Tetragonal SrMnCO2 from first principles

This crystal was derived from SrFeCO2 (P4/mmm; itself made from SrFeO3 by substitution) by replacing Fe by Mn.

PBEsol: plane-wave DFT (VASP), gave the structure
PBE+U: plane-wave DFT (GPAW; U = 3.3 eV on Co 3d, U = 4.0 eV on Fe 3d, U = 3.9 eV on Mn 3d, U = 6.2 eV on Ni 3d), at the PBEsol geometry
PET-OMat-S: machine-learned potential, relaxed for itself

Computing times, on virtual CPUs of a shared server
Method | k-points | One run
PBEsol (VASP) | 9×9×10 | not given
PBE+U (GPAW) | 9×9×10 | 5.4 min on 2 CPUs
r2SCAN+rVV10 (VASP) | 9×9×10 | not given
PET-OMat-S | n/a | under 1 s on 1 CPU
One run is the wall time to compute the 5-atom cell from scratch, at fixed geometry with those k-points, plus any analysis of its bands, orbitals and charges, which differs between methods.

The density of states is a broadened average over interpolated bands, and can be 20% or more from the value at the Fermi level itself. The formation energy's elemental references include diamond-cubic C and antiferromagnetic fcc Mn. Bulk SrMnCO2 was computed with parallel spins. At its relaxed geometry under PBEsol, the lower of two antiparallel starts ends about 40 meV per magnetic atom lower, so the moment, gap and stability given are not the ground state's.

{"space_group": "P4/mmm (No. 123)", "abc_angstrom": [3.92, 3.92, 3.694], "angles": [90, 90, 90], "sites": [["C", "1c", 0.5, 0.5, 0], ["O", "2e", 0, 0.5, 0.5], ["Mn", "1d", 0.5, 0.5, 0.5], ["Sr", "1a", 0, 0, 0]]}

Property | Method and value
Formation energy (eV/atom) | PBEsol gives −1.046
Spin moment per atom (μB) | PBEsol gives 0.28, PBE+U gives 0.28
Volume per atom (Å³) | PBEsol gives 11.35, PET-OMat-S gives 12.57
Bulk modulus (GPa) | PET-OMat-S gives 116
Density of states at E_F (states/eV per atom) | PBEsol gives 0.37, PBE+U gives 0.30

It has no band gap in PBEsol, and the states at the Fermi level are mainly Mn d, O p and C p.

At 0 K, PET-OMat-S finds it unstable, with imaginary vibration in a supercell of 40 atoms (down to 69i cm⁻¹).